Relaxed structures: Ca3PdGa3Ge2

One point defect at a time was put into Ca3PdGa3Ge2: Pd-on-Ge antisite; Ge-on-Pd antisite. The perfect cell has 54 atoms. Its lattice was held, and the atoms relaxed.

Ca3PdGa3Ge2 (P31m), relaxed in r2SCAN:
{"group": "P31m", "cell": {"a": 6.96, "c": 4.35}, "sites": [["Ca", "3c", 0, 0.5781, 0.9998], ["Ga", "3c", 0, 0.2342, 0.5002], ["Ge", "2b", "1/3", "2/3", 0.4998], ["Pd", "1a", 0, 0, 0.0004]]}

Ca3PdGa3Ge2 (P31m), relaxed in PBEsol:
{"group": "P31m", "cell": {"a": 6.908, "c": 4.311}, "sites": [["Ca", "3c", 0, 0.4226, 0.0001], ["Ga", "3c", 0, 0.7655, 0.4998], ["Ge", "2b", "1/3", "2/3", 0.5002], ["Pd", "1a", 0, 0, 0.9997]]}

A neutral Pd-on-Ge antisite in Ca3PdGa3Ge2 (P31m), 54-atom cell, relaxed in r2SCAN:
{"group": "R3", "cell": {"a": 12.056, "c": 26.097}, "sites": [["Ca", "9b", 0.1903, 0.7184, 0.5022], ["Ca", "9b", 0.1905, 0.7184, 0.6644], ["Ca", "9b", 0.192, 0.14, 0.1662], ["Ca", "9b", 0.1922, 0.1401, 0.3333], ["Ca", "9b", 0.1926, 0.1392, 0.6674], ["Ca", "9b", 0.1926, 0.1392, 0.5], ["Ga", "9b", 0.0739, 0.2528, 0.9165], ["Ga", "9b", 0.0747, 0.2539, 0.2499], ["Ga", "9b", 0.0776, 0.4903, 0.4167], ["Ga", "9b", 0.0776, 0.4888, 0.7495], ["Ga", "9b", 0.0782, 0.2515, 0.5836], ["Ga", "9b", 0.0782, 0.4901, 0.0838], ["Ge", "3a", 0, 0, 0.0809], ["Ge", "3a", 0, 0, 0.2495], ["Ge", "3a", 0, 0, 0.4166], ["Ge", "3a", 0, 0, 0.5839], ["Ge", "3a", 0, 0, 0.7526], ["Ge", "9b", 0.0003, 0.667, 0.0833], ["Ge", "9b", 0.0022, 0.6621, 0.9167], ["Pd", "3a", 0, 0, 0.9167], ["Pd", "9b", 0, 0.3346, 0.3336], ["Pd", "9b", 0.0016, 0.3338, 0.4996]]}

A neutral Pd-on-Ge antisite in Ca3PdGa3Ge2 (P31m), 54-atom cell, relaxed in PBEsol:
{"group": "R3", "cell": {"a": 11.966, "c": 25.864}, "sites": [["Ca", "9b", 0.1906, 0.7183, 0.8354], ["Ca", "9b", 0.1908, 0.7183, 0.9979], ["Ca", "9b", 0.1917, 0.1404, 0.4995], ["Ca", "9b", 0.192, 0.1406, 0.6666], ["Ca", "9b", 0.1922, 0.1397, 0.0006], ["Ca", "9b", 0.1923, 0.1397, 0.8334], ["Ga", "9b", 0.0744, 0.2518, 0.2499], ["Ga", "9b", 0.0747, 0.2538, 0.5832], ["Ga", "9b", 0.0778, 0.4904, 0.7501], ["Ga", "9b", 0.0778, 0.4892, 0.0829], ["Ga", "9b", 0.0781, 0.252, 0.9169], ["Ga", "9b", 0.0783, 0.4902, 0.417], ["Ge", "3a", 0, 0, 0.0857], ["Ge", "3a", 0, 0, 0.4144], ["Ge", "3a", 0, 0, 0.5829], ["Ge", "3a", 0, 0, 0.7499], ["Ge", "3a", 0, 0, 0.9172], ["Ge", "9b", 0, 0.6665, 0.0833], ["Ge", "9b", 0.0023, 0.6627, 0.25], ["Pd", "3a", 0, 0, 0.25], ["Pd", "9b", 0.0002, 0.3344, 0.6669], ["Pd", "9b", 0.0012, 0.3336, 0.833]]}

A neutral Ge-on-Pd antisite in Ca3PdGa3Ge2 (P31m), 54-atom cell, relaxed in r2SCAN:
{"group": "R3m", "cell": {"a": 12.056, "c": 26.097}, "sites": [["Ca", "9b", 0.1908, 0.3816, 0.6668], ["Ca", "9b", 0.1913, 0.3825, 0.4997], ["Ca", "9b", 0.1924, 0.3849, 0.3333], ["Ca", "9b", 0.1934, 0.3868, 0.8323], ["Ca", "9b", 0.1944, 0.3888, 0.9998], ["Ca", "9b", 0.1945, 0.3891, 0.168], ["Ga", "9b", 0.0773, 0.1545, 0.4165], ["Ga", "9b", 0.0775, 0.155, 0.5837], ["Ga", "9b", 0.0777, 0.1554, 0.7503], ["Ga", "9b", 0.0777, 0.1555, 0.2498], ["Ga", "9b", 0.0818, 0.1636, 0.9112], ["Ga", "9b", 0.0824, 0.1648, 0.0887], ["Ge", "3a", 0, 0, 0.0002], ["Ge", "18c", 0.0005, 0.3345, 0.5836], ["Ge", "18c", 0.0014, 0.334, 0.083], ["Pd", "3a", 0, 0, 0.1657], ["Pd", "3a", 0, 0, 0.3329], ["Pd", "3a", 0, 0, 0.5003], ["Pd", "3a", 0, 0, 0.6673], ["Pd", "3a", 0, 0, 0.834]]}

A neutral Ge-on-Pd antisite in Ca3PdGa3Ge2 (P31m), 54-atom cell, relaxed in PBEsol:
{"group": "R3m", "cell": {"a": 11.966, "c": 25.864}, "sites": [["Ca", "9b", 0.1908, 0.3816, 0.6669], ["Ca", "9b", 0.1911, 0.3822, 0.4998], ["Ca", "9b", 0.1922, 0.3844, 0.3333], ["Ca", "9b", 0.1931, 0.3861, 0.8323], ["Ca", "9b", 0.1938, 0.3877, 0.9998], ["Ca", "9b", 0.1942, 0.3884, 0.1678], ["Ga", "9b", 0.0775, 0.155, 0.4165], ["Ga", "9b", 0.0778, 0.1555, 0.5837], ["Ga", "9b", 0.078, 0.156, 0.7502], ["Ga", "9b", 0.078, 0.156, 0.2499], ["Ga", "9b", 0.0814, 0.1628, 0.9113], ["Ga", "9b", 0.0819, 0.1638, 0.0886], ["Ge", "3a", 0, 0, 0.0001], ["Ge", "18c", 0.0004, 0.3329, 0.9169], ["Ge", "18c", 0.0011, 0.3341, 0.083], ["Pd", "3a", 0, 0, 0.1662], ["Pd", "3a", 0, 0, 0.3329], ["Pd", "3a", 0, 0, 0.5003], ["Pd", "3a", 0, 0, 0.6672], ["Pd", "3a", 0, 0, 0.8336]]}
